Magnetic moments of LiPtFeF6 (P-31c)

The starting structure is that of LiPdAlF6 (P-31c), with Al replaced by Fe, and Pd replaced by Pt.

Method
VASP relaxed the atoms and the lattice in PBE+U, with PBE PAW potentials (Li_sv, F, Fe_pv, Pt), a 520 eV cutoff, Gaussian smearing of 0.05 eV, U = 5.3 eV on Fe d and 5×5×3 k-points along the computed cell's own vectors. r2SCAN was run once at that geometry, with no U, from the same starting spins. The spins are collinear and spin–orbit coupling is left out, so no moment has an orbital part. An atom's moment is the part within a sphere round it, so the atoms' moments needn't add up to the cell's. In a test, such moments on V to Ni lay typically 0.2 to 0.4 μB from measured ordered moments. In a test, a search of spin orders like the one below ended with antiparallel spins for three in four known antiferromagnets, and with parallel ones for seven in eight ferromagnets.

Computing times, on virtual CPUs of a shared server
Method | k-points | Work | Runs | Total CPU time
PBE+U (VASP) | 5×5×3 | 1 cell of 18 atoms, relaxed | 4 | 44 min
r2SCAN (VASP) | 5×5×3 | 1 cell of 18 atoms, fixed geometry | 1 | 50 min
A total includes any relaxation, mostly from another method's geometry, and further runs for band edges, spin states, other properties or references, whose cells and meshes can differ.

The PBE+U formation energy is against the pure elements, each relaxed by the same method but with no U on Fe. It includes the fitted corrections of Wang et al. (2021) that the Materials Project uses: −0.462 eV for each F and −2.256 eV for each Fe. In a test on known compounds, such values lay typically 0.05 eV per atom from measured enthalpies, and over 0.18 in one case of ten. It doesn't show whether the crystal is stable against other compounds.

Results
Net spin moment of the 18-atom cell: PBE+U gives 6.00 μB, r2SCAN gives 6.00 μB
Formation energy: PBE+U gives −2.208 eV/atom
Volume: PBE+U gives 12.35 Å³ per atom

In PBE+U the state given has antiparallel spins that don't cancel, and a gap at the computed k-points. Its spins started with sizes of 5 μB on Fe. The crystal was first relaxed from a start with parallel spins, and one other pattern of signs was then tried at that geometry. The first state is the one given. The other had antiparallel spins that cancel, and lay 618 meV per atom of Fe above it. An order that wasn't tried may lie lower. The relaxation kept the symmetry of the atoms and their starting spins. Any distortions of under 0.02 Å were then averaged out.

Structure
The crystal is trigonal (P-31c). Its 18-atom cell in extended XYZ format, in Å:
18
Lattice="5.2088 0 0 -2.6044 4.511 0 0 0 9.4633" pbc="T T T"
Li 0 3.007 2.366
Li 2.604 1.504 7.097
F 0.963 1.554 1.288
F 0.777 4.454 6.02
F -1.642 2.957 6.02
F 0.865 1.611 6.02
F 1.74 2.9 3.443
F 3.381 0.056 1.288
F 3.469 2.9 1.288
F 4.246 1.554 3.443
F -0.777 4.454 8.175
F 1.827 0.056 3.443
F 1.642 2.957 8.175
F -0.865 1.611 8.175
Fe 2.604 1.504 2.366
Fe 0 3.007 7.097
Pt 0 0 0
Pt 0 0 4.732

Spin moments in μB, in the same order of atoms:
PBE+U: 0.00 0.00 0.01 0.01 0.01 0.01 0.01 0.01 0.01 0.01 0.01 0.01 0.01 0.01 4.34 4.34 −1.45 −1.45
r2SCAN: 0.00 0.00 0.04 0.04 0.04 0.04 0.04 0.04 0.04 0.04 0.04 0.04 0.04 0.04 4.20 4.20 −1.48 −1.48